Relaxed structures: MgCd4S2Se3

In MgCd4S2Se3, one S atom in 6 (next to 4 Cd) was replaced by N, P or Cl. All runs used one cell of 30 atoms, in which the atoms and the lattice relaxed.

MgCd4S2Se3 (Cm), relaxed in r2SCAN+D4:
{"group": "Cm", "cell": {"a": 7.302, "b": 4.215, "c": 17.444, "beta": 98.05}, "sites": [["Cd", "2a", 0.0006, 0, 0.0016], ["Cd", "2a", 0.0974, 0.5, 0.7924], ["Cd", "2a", 0.2002, 0, 0.6004], ["Cd", "2a", 0.4036, 0, 0.2109], ["Mg", "2a", 0.2986, 0.5, 0.3956], ["S", "2a", 0.2489, 0, 0.747], ["S", "2a", 0.4527, 0, 0.358], ["Se", "2a", 0.0513, 0, 0.1543], ["Se", "2a", 0.1486, 0.5, 0.9457], ["Se", "2a", 0.3481, 0.5, 0.5441]]}

N substituting for S (next to 4 Cd) in MgCd4S2Se3 (Cm), 1 in 6, relaxed in r2SCAN:
30
Lattice="6.2504 -3.6088 -0.0031 0.0022 7.2213 0.0015 -2.0899 1.2064 17.3085" pbc="T T T"
Se 4.16 0.005 2.636
Se 2.085 3.615 2.626
Se -0.001 7.219 2.627
Cd 0.002 2.406 3.658
Cd 4.166 2.413 3.668
Cd 2.079 6.017 3.67
S 0.007 2.403 6.2
S 4.166 2.419 6.206
S 2.075 6.015 6.208
Mg 4.167 -2.392 6.905
Mg 2.093 1.199 6.907
Mg -0.011 4.807 6.908
Se 4.164 -2.341 9.473
Se 2.134 1.176 9.476
Se -0.056 4.784 9.477
Cd -0.002 0.001 10.471
Cd 2.084 3.614 10.471
Cd 4.166 0.003 10.77
N 4.163 0.004 12.925
S -0.005 0.003 12.98
S 2.08 3.615 12.98
Cd 2.346 -1.046 13.549
Cd 4.164 2.103 13.549
Cd -0.268 2.563 13.55
Se 2.082 -1.193 16.264
Se -0.011 2.414 16.265
Se 4.159 2.404 16.264
Cd 4.161 -2.401 17.281
Cd 2.08 1.207 17.294
Cd -0.006 4.817 17.284

N substituting for S (next to 4 Cd) in MgCd4S2Se3 (Cm), 1 in 6, relaxed in PBEsol:
30
Lattice="6.2054 -3.5827 -0.0045 0.0024 7.1695 0.0023 -2.0778 1.1997 17.1645" pbc="T T T"
Se 4.13 0.005 2.607
Se 2.07 3.59 2.598
Se -0.002 7.167 2.6
Cd 0.002 2.389 3.621
Cd 4.136 2.397 3.631
Cd 2.065 5.974 3.633
S 0.006 2.387 6.138
S 4.135 2.402 6.144
S 2.06 5.972 6.146
Mg 4.136 -2.375 6.842
Mg 2.076 1.191 6.845
Mg -0.011 4.773 6.847
Se 4.132 -2.321 9.409
Se 2.118 1.168 9.412
Se -0.059 4.75 9.413
Cd 2.067 3.589 10.397
Cd -0.002 7.171 10.399
Cd 4.134 0.004 10.688
N 4.13 0.006 12.828
S -0.008 0.004 12.886
S 2.063 3.591 12.886
Cd 2.323 -1.039 13.431
Cd 4.131 2.094 13.431
Cd -0.264 2.543 13.433
Se 2.062 -1.183 16.124
Se -0.012 2.397 16.126
Se 4.126 2.392 16.124
Cd 4.128 -2.379 17.131
Cd 2.064 1.199 17.145
Cd -0.011 4.783 17.136

N substituting for S (next to 4 Cd) in MgCd4S2Se3 (Cm), 1 in 6, relaxed in r2SCAN+D4:
30
Lattice="6.2255 -3.5943 -0.0025 0.0013 7.1909 0.0012 -2.0804 1.201 17.2495" pbc="T T T"
Se 4.144 0.004 2.625
Se 2.077 3.599 2.614
Se -0.001 7.188 2.615
Cd 0.002 2.396 3.648
Cd 4.149 2.403 3.659
Cd 2.071 5.992 3.66
S 0.007 2.393 6.181
S 4.149 2.408 6.188
S 2.066 5.989 6.189
Mg 4.15 -2.382 6.882
Mg 2.084 1.194 6.883
Mg -0.011 4.787 6.884
Se 4.148 -2.332 9.44
Se 2.127 1.169 9.442
Se -0.056 4.763 9.442
Cd 2.075 3.598 10.439
Cd -0.001 7.191 10.44
Cd 4.149 0.002 10.733
N 4.147 0.003 12.882
S 2.072 3.599 12.94
S -0.003 7.193 12.942
Cd 2.336 -1.043 13.502
Cd 4.147 2.095 13.502
Cd -0.266 2.551 13.503
Se 2.074 -1.189 16.204
Se -0.008 2.402 16.205
Se 4.143 2.394 16.204
Cd 4.145 -2.391 17.222
Cd 2.073 1.2 17.236
Cd -0.006 4.795 17.225

N substituting for S (next to 4 Cd) in MgCd4S2Se3 (Cm), 1 in 6, relaxed in HSE06:
30
Lattice="6.2584 -3.6133 -0.0002 0.0001 7.2267 0.0001 -2.0865 1.2047 17.3466" pbc="T T T"
Se 4.168 0.002 2.647
Se 2.089 3.615 2.637
Se 0 7.223 2.637
Cd 0.003 2.407 3.667
Cd 4.172 2.413 3.678
Cd 2.083 6.02 3.678
S 0.008 2.404 6.21
S 4.172 2.419 6.218
S 2.078 6.017 6.218
Mg 4.173 -2.395 6.921
Mg 2.096 1.199 6.921
Mg -0.012 4.81 6.921
Se 4.173 -2.345 9.495
Se 2.141 1.173 9.495
Se -0.055 4.785 9.495
Cd 0 -0.001 10.49
Cd 2.087 3.613 10.49
Cd 4.172 0 10.8
S -0.001 0 12.998
N 4.172 0 12.951
S 2.086 3.614 12.998
Cd 2.355 -1.048 13.581
Cd 4.172 2.098 13.581
Cd -0.27 2.565 13.581
Se 2.093 -1.197 16.308
Se -0.007 2.413 16.308
Se 4.17 2.399 16.308
Cd 4.172 -2.408 17.328
Cd 2.086 1.205 17.338
Cd -0.001 4.818 17.328

P substituting for S (next to 4 Cd) in MgCd4S2Se3 (Cm), 1 in 6, relaxed in r2SCAN:
30
Lattice="6.336 -3.6581 -0.0025 0.0009 7.3177 0.0012 -2.117 1.2223 17.3894" pbc="T T T"
Cd 0 0.025 0.031
Cd 4.246 -0.012 0.028
Cd 2.091 3.647 0.031
Se -0.003 0.005 2.684
Se 4.224 0.001 2.681
Se 2.107 3.659 2.684
Cd 2.11 -1.218 3.662
Cd -0.003 2.441 3.674
Cd 4.222 2.441 3.662
S 2.112 -1.217 6.209
S -0.004 2.442 6.217
S 4.223 2.438 6.209
Mg 2.109 1.222 6.877
Mg 0.002 4.883 6.878
Mg 4.222 4.876 6.877
Se 2.106 1.224 9.447
Se 0.002 4.882 9.448
Se 4.222 4.876 9.447
Cd -0.002 0.001 10.464
Cd 4.223 0.001 10.49
Cd 2.111 3.66 10.464
S -0.003 0.002 13.004
P 4.221 0.002 12.979
S 2.109 3.661 13.004
Cd 2.153 -1.194 13.759
Cd 4.223 2.391 13.759
Cd -0.045 2.465 13.76
Se 4.219 2.465 16.449
Se 0.014 2.432 16.451
Se 2.088 6.09 16.45

P substituting for S (next to 4 Cd) in MgCd4S2Se3 (Cm), 1 in 6, relaxed in PBEsol:
30
Lattice="6.297 -3.6355 -0.0027 0.0013 7.2733 0.0014 -2.1045 1.215 17.2084" pbc="T T T"
Cd 0 0.026 0.021
Cd 4.221 -0.012 0.019
Cd 2.077 3.625 0.021
Se -0.003 0.005 2.652
Se 4.198 0.001 2.65
Se 2.094 3.637 2.652
Cd 2.097 -1.21 3.616
Cd -0.002 2.426 3.63
Cd 4.196 2.426 3.616
S 2.099 -1.21 6.139
S -0.003 2.427 6.149
S 4.197 2.424 6.139
Mg 2.097 1.214 6.8
Mg 4.196 4.846 6.8
Mg 0.002 4.853 6.801
Se 2.094 1.216 9.367
Se 4.196 4.848 9.367
Se 0.001 4.853 9.369
Cd -0.002 0.001 10.366
Cd 4.197 0.002 10.39
Cd 2.098 3.638 10.366
S -0.003 0.003 12.881
P 4.195 0.003 12.862
S 2.096 3.639 12.881
Cd 2.137 -1.188 13.604
Cd -0.042 2.449 13.607
Cd 4.197 2.38 13.604
Se 0.013 2.417 16.277
Se 4.192 2.452 16.275
Se 2.074 6.054 16.276

P substituting for S (next to 4 Cd) in MgCd4S2Se3 (Cm), 1 in 6, relaxed in r2SCAN+D4:
30
Lattice="6.3145 -3.6457 -0.0043 0.0007 7.2926 0.0022 -2.1137 1.2203 17.3146" pbc="T T T"
Cd -0.001 0.026 0.028
Cd 4.232 -0.012 0.024
Cd 2.082 3.634 0.028
Se -0.004 0.005 2.671
Se 4.208 0.001 2.667
Se 2.098 3.647 2.671
Cd 2.102 -1.213 3.647
Cd 4.207 2.433 3.647
Cd -0.003 2.433 3.66
S 2.104 -1.213 6.185
S -0.004 2.433 6.195
S 4.207 2.431 6.185
Mg 2.102 1.217 6.846
Mg 0.001 4.866 6.848
Mg 4.207 4.86 6.846
Se 2.098 1.22 9.407
Se 0 4.866 9.408
Se 4.206 4.86 9.405
Cd -0.003 0.002 10.42
Cd 4.208 0.002 10.444
Cd 2.102 3.649 10.42
P 4.203 0.004 12.927
S -0.006 0.004 12.95
S 2.099 3.65 12.95
Cd 2.141 -1.188 13.696
Cd 4.205 2.386 13.696
Cd -0.046 2.458 13.697
Se 0.009 2.426 16.376
Se 4.2 2.46 16.375
Se 2.075 6.071 16.377

P substituting for S (next to 4 Cd) in MgCd4S2Se3 (Cm), 1 in 6, relaxed in HSE06:
30
Lattice="6.3453 -3.6635 0.0008 0 7.3269 -0.0004 -2.1133 1.2201 17.4269" pbc="T T T"
Cd 0 0.022 0.038
Cd 4.249 -0.011 0.036
Cd 2.096 3.652 0.038
Se 0.001 0.002 2.694
Se 4.233 -0.002 2.692
Se 2.113 3.662 2.694
Cd 2.116 -1.221 3.671
Cd -0.001 2.443 3.68
Cd 4.231 2.441 3.671
S 2.118 -1.22 6.22
S -0.002 2.443 6.226
S 4.231 2.44 6.22
Mg 2.114 1.222 6.89
Mg 0.003 4.887 6.89
Mg 4.229 4.88 6.891
Se 2.111 1.223 9.466
Se 0.005 4.887 9.466
Se 4.231 4.879 9.467
Cd 0.001 0 10.476
Cd 4.23 0 10.504
Cd 2.116 3.663 10.476
S 0.002 -0.001 13.024
P 4.232 -0.001 12.998
S 2.117 3.662 13.024
Cd 2.154 -1.201 13.804
Cd 4.232 2.398 13.804
Cd -0.036 2.463 13.804
Se 0.018 2.432 16.492
Se 4.233 2.46 16.492
Se 2.101 6.095 16.491

Cl substituting for S (next to 4 Cd) in MgCd4S2Se3 (Cm), 1 in 6, relaxed in r2SCAN:
30
Lattice="6.3948 -3.692 0.001 0.0019 7.3874 -0.0005 -2.1295 1.2295 17.4213" pbc="T T T"
Cd 4.239 0.015 0.07
Cd 2.157 3.709 0.073
Cd 0.001 7.36 0.072
Se 4.261 0.003 2.72
Se 2.134 3.696 2.723
Se 0.001 7.386 2.722
Cd 2.132 -1.23 3.676
Cd -0.001 2.463 3.667
Cd 4.264 2.463 3.676
S 2.135 -1.229 6.244
S -0.003 2.464 6.238
S 4.265 2.46 6.244
Mg 2.127 1.235 6.854
Mg 0.007 4.927 6.854
Mg 4.266 4.921 6.855
Se 2.115 1.242 9.455
Se 0.023 4.934 9.455
Se 4.268 4.902 9.456
Cd 4.267 -0.001 10.232
Cd 0.004 -0.002 10.421
Cd 2.137 3.692 10.421
S 0.002 -0.001 12.97
Cl 4.264 0.001 12.964
S 2.135 3.693 12.97
Cd 0.166 2.367 13.895
Cd 4.267 2.649 13.895
Cd 1.974 6.062 13.895
Se 2.154 -1.219 16.514
Se 4.266 2.438 16.514
Se -0.02 2.475 16.514

Cl substituting for S (next to 4 Cd) in MgCd4S2Se3 (Cm), 1 in 6, relaxed in PBEsol:
30
Lattice="6.3542 -3.6686 0.0013 0.0022 7.341 -0.0006 -2.1154 1.2214 17.2426" pbc="T T T"
Cd 4.209 0.017 0.063
Cd 2.146 3.687 0.065
Cd 0.002 7.31 0.064
Se 4.234 0.003 2.69
Se 2.121 3.673 2.692
Se 0.001 7.339 2.692
Cd 2.119 -1.222 3.633
Cd 0 2.448 3.623
Cd 4.237 2.447 3.633
S 2.121 -1.221 6.174
S -0.002 2.449 6.166
S 4.238 2.445 6.174
Mg 2.114 1.227 6.774
Mg 0.006 4.895 6.774
Mg 4.24 4.891 6.774
Se 2.101 1.234 9.373
Se 0.025 4.903 9.372
Se 4.242 4.87 9.373
Cd 4.24 -0.001 10.136
Cd 0.004 -0.003 10.319
Cd 2.124 3.669 10.319
S 0.002 -0.001 12.848
Cl 4.238 0.001 12.847
S 2.122 3.67 12.848
Cd 0.163 2.353 13.748
Cd 4.24 2.631 13.749
Cd 1.964 6.025 13.748
Se 2.144 -1.21 16.348
Se 4.239 2.42 16.348
Se -0.023 2.46 16.348

Cl substituting for S (next to 4 Cd) in MgCd4S2Se3 (Cm), 1 in 6, relaxed in r2SCAN+D4:
30
Lattice="6.3691 -3.6772 0.0011 0.0019 7.3577 -0.0005 -2.1208 1.2245 17.3569" pbc="T T T"
Cd 4.219 0.017 0.07
Cd 2.151 3.695 0.072
Cd 0.001 7.327 0.072
Se 4.244 0.003 2.709
Se 2.126 3.681 2.712
Se 0.001 7.356 2.712
Cd 2.124 -1.225 3.666
Cd -0.001 2.453 3.656
Cd 4.247 2.453 3.666
S 2.126 -1.224 6.225
S 4.247 2.45 6.225
S -0.002 2.454 6.218
Mg 2.119 1.23 6.828
Mg 0.007 4.906 6.827
Mg 4.249 4.901 6.828
Se 2.106 1.237 9.418
Se 0.023 4.914 9.418
Se 4.251 4.883 9.419
Cd 4.249 0 10.2
Cd 0.004 -0.003 10.382
Cd 2.128 3.678 10.382
S 0.002 -0.001 12.922
Cl 4.246 0.001 12.918
S 2.126 3.678 12.922
Cd 0.161 2.36 13.841
Cd 4.25 2.632 13.841
Cd 1.971 6.041 13.84
Se 2.148 -1.213 16.451
Se 4.249 2.425 16.451
Se -0.023 2.466 16.451

Cl substituting for S (next to 4 Cd) in MgCd4S2Se3 (Cm), 1 in 6, relaxed in HSE06:
30
Lattice="6.4095 -3.7005 -0.0007 -0.0006 7.3999 0.0003 -2.1378 1.2343 17.4559" pbc="T T T"
Cd 4.252 0.012 0.072
Cd 2.157 3.712 0.076
Cd -0.001 7.376 0.076
Se 4.271 0 2.728
Se 2.137 3.7 2.733
Se -0.001 7.399 2.733
Cd 2.138 -1.233 3.682
Cd -0.002 2.468 3.676
Cd 4.272 2.465 3.682
S 2.14 -1.231 6.25
S -0.004 2.469 6.246
S 4.272 2.462 6.25
Mg 2.129 1.237 6.867
Mg 0.006 4.936 6.867
Mg 4.273 4.926 6.867
Se 2.114 1.246 9.47
Se 0.02 4.946 9.47
Se 4.272 4.909 9.47
Cd 4.272 0 10.232
Cd -0.001 0.001 10.439
Cd 2.135 3.7 10.439
S -0.001 0.001 12.995
Cl 4.272 0 12.976
S 2.135 3.7 12.995
Cd 0.171 2.368 13.93
Cd 4.272 2.666 13.93
Cd 1.962 6.067 13.931
Se 2.153 -1.223 16.553
Se 4.272 2.447 16.553
Se -0.02 2.478 16.553
